Trigonal Pb4P5N3 from first principles

This crystal was derived from SnN2 (Pa-3) by replacing 62.5% of the N by P in an ordered pattern, then replacing Sn by Pb.

Structure relaxed by r2SCAN in the program VASP. Also run on that structure: the hybrid HSE06 (VASP). Relaxed separately: PBEsol (VASP) and the machine-learned potential PET-OMat-S.

Computing times, on virtual CPUs of a shared Intel Xeon server
Method | k-points | One run
r2SCAN (VASP) | 5×5×5 | 3.7 min on 2 CPUs
PBEsol (VASP) | 5×5×5 | 3.7 min on 1 CPU
SCAN (VASP) | 5×5×5 | 5.3 min on 1 CPU
OFR2 (VASP) | 5×5×5 | 3.2 min on 2 CPUs
HSE06 (VASP) | 6×6×6 | 44 min on 16 CPUs
PET-OMat-S | n/a | under 1 s on 1 CPU
One run is the wall time to compute the 12-atom cell from scratch, at fixed geometry with those k-points, plus any analysis of its bands, orbitals and charges, which differs between methods. HSE06 (VASP) takes its exact exchange from every second k-point along each axis.

An atom moved by 1.0 Å as the cell relaxed, so its bonds may not be those that it was built with. The cell's proportions changed by 22% as it relaxed. The formation energy's elemental references include orthorhombic P. HSE06 tends to make a metal's bands too wide and its moments too large, so a GGA is often nearer to measurement. The density of states is a broadened average over interpolated bands, and can be 20% or more from the value at the Fermi level itself.

data_Pb4P5N3
_symmetry_space_group_name_H-M 'R3'
_symmetry_Int_Tables_number 146
_cell_length_a 9.792
_cell_length_b 9.792
_cell_length_c 9.415
_cell_angle_alpha 90
_cell_angle_beta 90
_cell_angle_gamma 120
loop_
_atom_site_label
_atom_site_fract_x
_atom_site_fract_y
_atom_site_fract_z
P1 0.2279 0.081 0.1773
N1 0.3474 0.2648 0.2141
P2 0 0 0.5282
P3 0 0 0.2955
Pb1 0.5563 0.0422 0.0171
Pb2 0 0 0.9506

Property | Method and value
Formation energy (eV/atom) | r2SCAN gives 0.194, PBEsol gives 0.216, PET-OMat-S gives 0.215
Volume per atom (Å³) | r2SCAN gives 21.72, PBEsol gives 20.64, PET-OMat-S gives 22.36
Bulk modulus (GPa) | PET-OMat-S gives 24
Density of states within 0.4 eV of E_F (states/eV per atom) | r2SCAN gives 0.34, HSE06 gives 0.28, PBEsol gives 0.34

It has no band gap in r2SCAN, and the states at the Fermi level are mainly N p and P p. It has none in HSE06 either.

At 0 K, PET-OMat-S finds no imaginary vibration at the zone centre. In r2SCAN it is unstable against its elements.